Relaxed structures: SbBr3

Sheets with different numbers of (0001) layers were taken from layered SbBr3, stacked as in the bulk. Each sheet stands free in vacuum, and its atoms and in-plane lattice relaxed.

A sheet of SbBr3 (R-3), 1 layer, relaxed in r2SCAN+D3(BJ) (VASP):
8
Lattice="7.2612 0 0 -3.6306 6.2884 0 0 0 16.2688" pbc="T T F"
Br 4.628 0.154 6.501
Br 1.45 2.204 6.501
Br 4.814 3.931 6.501
Sb 3.631 2.096 7.898
Sb 0 0 8.371
Br -0.997 1.943 9.768
Br 2.447 4.453 9.768
Br -1.45 6.181 9.768

A sheet of SbBr3 (R-3), 1 layer, relaxed in PBE+D3(BJ) (VASP):
8
Lattice="7.0062 0 0 -3.5031 6.0675 0 0 0 16.2688" pbc="T T F"
Br 4.656 0.082 6.483
Br 1.246 1.994 6.483
Br 4.607 3.991 6.483
Sb 3.503 2.023 8.063
Sb 0 0 8.206
Br 2.257 0.029 9.786
Br 5.853 1.94 9.786
Br 2.4 4.099 9.786

A sheet of SbBr3 (R-3), 2 layers, relaxed in r2SCAN+D3(BJ) (VASP):
16
Lattice="7.2125 0 0 -3.6063 6.2462 0 0 0 22.6162" pbc="T T F"
Br 4.618 0.134 6.457
Br 1.414 2.18 6.457
Br 4.787 3.932 6.457
Sb 3.606 2.082 7.859
Sb 0 0 8.317
Br -1.045 1.92 9.733
Br 2.466 4.381 9.733
Br -1.421 6.191 9.733
Br 1.045 2.244 12.884
Br -2.185 4.219 12.884
Br 1.14 6.029 12.884
Sb 0 4.164 14.3
Sb 3.606 2.082 14.757
Br 2.425 0.232 16.159
Br 5.799 1.984 16.159
Br 2.595 4.03 16.159

A sheet of SbBr3 (R-3), 2 layers, relaxed in PBE+D3(BJ) (VASP):
16
Lattice="7.0029 0 0 -3.5014 6.0647 0 0 0 22.6162" pbc="T T F"
Br 4.653 0.082 6.468
Br 1.246 1.994 6.468
Br 4.605 3.989 6.468
Sb 3.501 2.022 8.055
Sb 0 0 8.18
Br 2.263 0.015 9.757
Br 5.858 1.953 9.757
Br 2.382 4.097 9.757
Br 1.144 2.09 12.859
Br -2.263 4.028 12.859
Br 1.119 6.011 12.859
Sb 0 4.043 14.437
Sb 3.501 2.022 14.561
Br 2.398 0.054 16.148
Br 5.757 2.049 16.148
Br 2.35 3.961 16.148

A sheet of SbBr3 (R-3), 3 layers, relaxed in r2SCAN+D3(BJ) (VASP):
24
Lattice="7.201 0 0 -3.6005 6.2363 0 0 0 28.9637" pbc="T T F"
Br 4.614 0.132 6.441
Br 1.408 2.175 6.441
Br 4.78 3.93 6.441
Sb 3.601 2.079 7.848
Sb 0 0 8.295
Br -1.046 1.92 9.715
Br 2.461 4.37 9.715
Br -1.414 6.182 9.715
Br 1.051 2.23 12.85
Br -2.195 4.211 12.85
Br 1.144 6.031 12.85
Sb 0 4.158 14.276
Sb 3.601 2.079 14.687
Br 2.457 0.205 16.113
Br 5.795 2.025 16.113
Br 2.55 4.006 16.113
Br 5.015 0.054 19.249
Br 1.14 1.866 19.249
Br 4.647 4.316 19.249
Sb 0 0 20.669
Sb 0 4.158 21.116
Br -1.18 2.307 22.523
Br 2.193 4.061 22.523
Br -1.013 6.105 22.523

A sheet of SbBr3 (R-3), 3 layers, relaxed in PBE+D3(BJ) (VASP):
24
Lattice="7.0019 0 0 -3.5009 6.0638 0 0 0 28.9637" pbc="T T F"
Br 4.653 0.082 6.465
Br 1.245 1.993 6.465
Br 4.605 3.989 6.465
Sb 3.501 2.021 8.052
Sb 0 0 8.176
Br 2.264 0.015 9.753
Br 5.857 1.953 9.753
Br 2.382 4.096 9.753
Br 1.14 2.091 12.845
Br -2.26 4.031 12.845
Br 1.12 6.006 12.845
Sb 0 4.043 14.426
Sb 3.501 2.021 14.538
Br 2.381 0.058 16.119
Br 5.761 2.033 16.119
Br 2.361 3.973 16.119
Br 1.119 1.968 19.21
Br -2.356 4.111 19.21
Br 1.237 6.049 19.21
Sb 0 0 20.788
Sb 0 4.043 20.911
Br -1.104 2.075 22.499
Br 2.256 4.07 22.499
Br -1.152 5.982 22.499

A sheet of SbBr3 (R-3), 4 layers, relaxed in r2SCAN+D3(BJ) (VASP):
32
Lattice="7.1917 0 0 -3.5958 6.2282 0 0 0 35.3111" pbc="T T F"
Br 4.611 0.13 6.448
Br 1.403 2.17 6.448
Br 4.774 3.928 6.448
Sb 3.596 2.076 7.858
Sb 0 0 8.3
Br -1.047 1.92 9.722
Br 2.456 4.361 9.722
Br -1.409 6.175 9.722
Br 1.053 2.225 12.842
Br -2.195 4.204 12.842
Br 1.142 6.027 12.842
Sb 0 4.152 14.273
Sb 3.596 2.076 14.669
Br 2.452 0.201 16.098
Br 5.792 2.023 16.098
Br 2.544 4.005 16.098
Br 4.996 0.053 19.213
Br 1.144 1.875 19.213
Br 4.648 4.3 19.213
Sb 0 0 20.642
Sb 0 4.152 21.038
Br -1.142 2.277 22.469
Br 2.195 4.1 22.469
Br -1.053 6.079 22.469
Br 4.643 0.156 25.589
Br 1.409 2.13 25.589
Br 4.735 3.943 25.589
Sb 3.596 2.076 27.011
Sb 0 0 27.454
Br -1.015 1.947 28.863
Br 2.418 4.376 28.863
Br -1.403 6.134 28.863

A sheet of SbBr3 (R-3), 4 layers, relaxed in PBE+D3(BJ) (VASP):
32
Lattice="7.0025 0 0 -3.5012 6.0643 0 0 0 35.3111" pbc="T T F"
Br 4.653 0.082 6.468
Br 1.246 1.994 6.468
Br 4.606 3.989 6.468
Sb 3.501 2.021 8.056
Sb 0 0 8.179
Br 2.263 0.015 9.757
Br 5.858 1.953 9.757
Br 2.382 4.097 9.757
Br 1.14 2.091 12.842
Br -2.261 4.031 12.842
Br 1.121 6.007 12.842
Sb 0 4.043 14.424
Sb 3.501 2.021 14.533
Br 2.38 0.058 16.114
Br 5.762 2.033 16.114
Br 2.361 3.974 16.114
Br 1.121 1.964 19.197
Br -2.361 4.112 19.197
Br 1.24 6.053 19.197
Sb 0 0 20.779
Sb 0 4.043 20.887
Br -1.121 2.079 22.469
Br 2.261 4.054 22.469
Br -1.14 5.995 22.469
Br 4.646 0.069 25.554
Br 1.238 2.007 25.554
Br 4.62 3.989 25.554
Sb 3.501 2.021 27.132
Sb 0 0 27.255
Br 2.256 0.027 28.843
Br 5.851 1.94 28.843
Br 2.397 4.097 28.843
